Monoclinic Mn2PdNi6 from first principles

Mn2PdNi6 was derived from Co2PtNi6 (C2/m) by replacing Co by Mn, then replacing Pt by Pd.

How was it computed?
We optimised the atoms and lattice with plane-wave r2SCAN in VASP, keeping the symmetry. For comparison we relaxed it with PBEsol (VASP) and the machine-learned potential SevenNet-0.

Computing times, on virtual CPUs of a shared AMD EPYC server
Method | k-points | One run
r2SCAN (VASP) | 10×10×5 | not given
PBEsol (VASP) | 10×10×5 | not given
MS1 (VASP) | 10×10×5 | not given
SevenNet-0 | n/a | under 1 s on 1 CPU
PBEsol+DMFT (w2dynamics) | 10×10×4 | 26 min on 16 CPUs
One run is the wall time to compute the 9-atom cell from scratch, at fixed geometry with those k-points, plus any analysis of its bands, orbitals and charges, which differs between methods. DMFT's k-points and times are for primitive cells, which can have fewer atoms, and one run covers its bands and all the iterations of its loop.

r2SCAN tends to overstate a metal's moments. The formation energy's elemental references include antiferromagnetic fcc Mn. The spins were started parallel, and another order may lie lower.

Where are the atoms?
The crystal is monoclinic (C2/m). Its primitive cell in POSCAR format:
Mn2PdNi6
1.0
4.0113 -1.8225 0.0185
4.0113 1.8225 0.0185
-2.3879 0 7.2466
Mn Ni Pd
2 6 1
Direct
0.3244 0.3244 0.7702
0.6756 0.6756 0.2298
0.0052 0.0052 0.3452
0.9948 0.9948 0.6548
0.3393 0.3393 0.4461
0.6607 0.6607 0.5539
0.3383 0.3383 0.1211
0.6617 0.6617 0.8789
0 0 0

What is known of its stability?
At 0 K, SevenNet-0 finds no imaginary vibration in a supercell of 36 atoms.

What does the calculation predict?
Method | Formation energy (eV/atom) | Spin moment per atom (μB) | Volume per atom (Å³) | Bulk modulus (GPa)
r2SCAN | −0.137 | 1.33 | 11.79 | n/a
PBEsol | −0.025 | 1.08 | 11.31 | n/a
SevenNet-0 | −0.067 | n/a | 11.79 | 154

It has no band gap in r2SCAN, and the states at the Fermi level are mainly Ni d. r2SCAN in the program GPAW has no result, as it didn't converge within the allowed steps. Dynamical mean-field theory (PBEsol+DMFT in w2dynamics; U = 6 eV and J = 0.76 eV on Mn d; U = 8.5 eV and J = 0.93 eV on Ni d; U = 5.1 eV and J = 0.7 eV on Pd d) describes the paramagnet at 600 K. Such results depend on U and J. The paramagnet is a metal whose carriers scatter off the localised d electrons of Mn, so no mass enhancement is given. It has unscreened d moments of up to 3.6 μB.